Relaxed structures: Al4PAsSb2

In Al4PAsSb2, one P atom in 4 was replaced by N or Se. All runs used one cell of 32 atoms, in which the atoms and the lattice relaxed.

N substituting for P in Al4PAsSb2 (Pmm2), 1 in 4, relaxed in r2SCAN (VASP):
{"group": "Fmm2", "cell": {"a": 16.39, "b": 16.41, "c": 11.602}, "sites": [["Al", "8c", 0, 0.1015, 0.0282], ["Al", "8c", 0, 0.1247, 0.5126], ["Al", "8d", 0.1041, 0, 0.2184], ["Al", "8d", 0.1286, 0, 0.7339], ["Al", "16e", 0.1233, 0.2498, 0.744], ["Al", "16e", 0.2499, 0.1199, 0.51], ["As", "8b", 0.25, 0.25, 0.1248], ["As", "8c", 0, 0.2427, 0.1234], ["N", "4a", 0, 0, 0.1242], ["P", "4a", 0, 0, 0.6255], ["P", "8d", 0.2425, 0, 0.1262], ["Sb", "16e", 0.1213, 0.1212, 0.8796], ["Sb", "16e", 0.123, 0.1197, 0.3702]]}

N substituting for P in Al4PAsSb2 (Pmm2), 1 in 4, relaxed in PBEsol (VASP):
{"group": "Fmm2", "cell": {"a": 16.357, "b": 16.401, "c": 11.579}, "sites": [["Al", "8c", 0, 0.1011, 0.029], ["Al", "8c", 0, 0.1245, 0.5131], ["Al", "8d", 0.1038, 0, 0.2174], ["Al", "8d", 0.1288, 0, 0.7333], ["Al", "16e", 0.1232, 0.2498, 0.7444], ["Al", "16e", 0.2498, 0.1196, 0.5103], ["As", "8b", 0.25, 0.25, 0.1246], ["As", "8c", 0, 0.2424, 0.1225], ["N", "4a", 0, 0, 0.1243], ["P", "4a", 0, 0, 0.6257], ["P", "8d", 0.242, 0, 0.127], ["Sb", "16e", 0.121, 0.121, 0.8796], ["Sb", "16e", 0.123, 0.1191, 0.3698]]}

Se substituting for P in Al4PAsSb2 (Pmm2), 1 in 4, relaxed in r2SCAN (VASP):
{"group": "Fmm2", "cell": {"a": 16.72, "b": 16.796, "c": 11.663}, "sites": [["Al", "8c", 0, 0.123, 0.2668], ["Al", "8c", 0, 0.1355, 0.7621], ["Al", "8d", 0.1199, 0, 0.4882], ["Al", "8d", 0.1297, 0, 0.9926], ["Al", "16e", 0.1218, 0.2491, 0.487], ["Al", "16e", 0.2492, 0.1255, 0.2589], ["As", "8b", 0.25, 0.25, 0.3753], ["As", "8d", 0.2473, 0, 0.374], ["P", "4a", 0, 0, 0.3746], ["P", "8c", 0, 0.246, 0.3758], ["Sb", "16e", 0.1226, 0.1261, 0.1244], ["Sb", "16e", 0.124, 0.1248, 0.6252], ["Se", "4a", 0, 0, 0.8736]]}

Se substituting for P in Al4PAsSb2 (Pmm2), 1 in 4, relaxed in PBEsol (VASP):
{"group": "Fmm2", "cell": {"a": 16.711, "b": 16.779, "c": 11.633}, "sites": [["Al", "8c", 0, 0.1231, 0.2672], ["Al", "8c", 0, 0.1352, 0.7626], ["Al", "8d", 0.1198, 0, 0.4881], ["Al", "8d", 0.1295, 0, 0.9923], ["Al", "16e", 0.1217, 0.249, 0.4869], ["Al", "16e", 0.2491, 0.1256, 0.2587], ["As", "8b", 0.25, 0.25, 0.3755], ["As", "8d", 0.2471, 0, 0.3738], ["P", "4a", 0, 0, 0.3744], ["P", "8c", 0, 0.246, 0.376], ["Sb", "16e", 0.1223, 0.1262, 0.1244], ["Sb", "16e", 0.1239, 0.1247, 0.6253], ["Se", "4a", 0, 0, 0.8734]]}
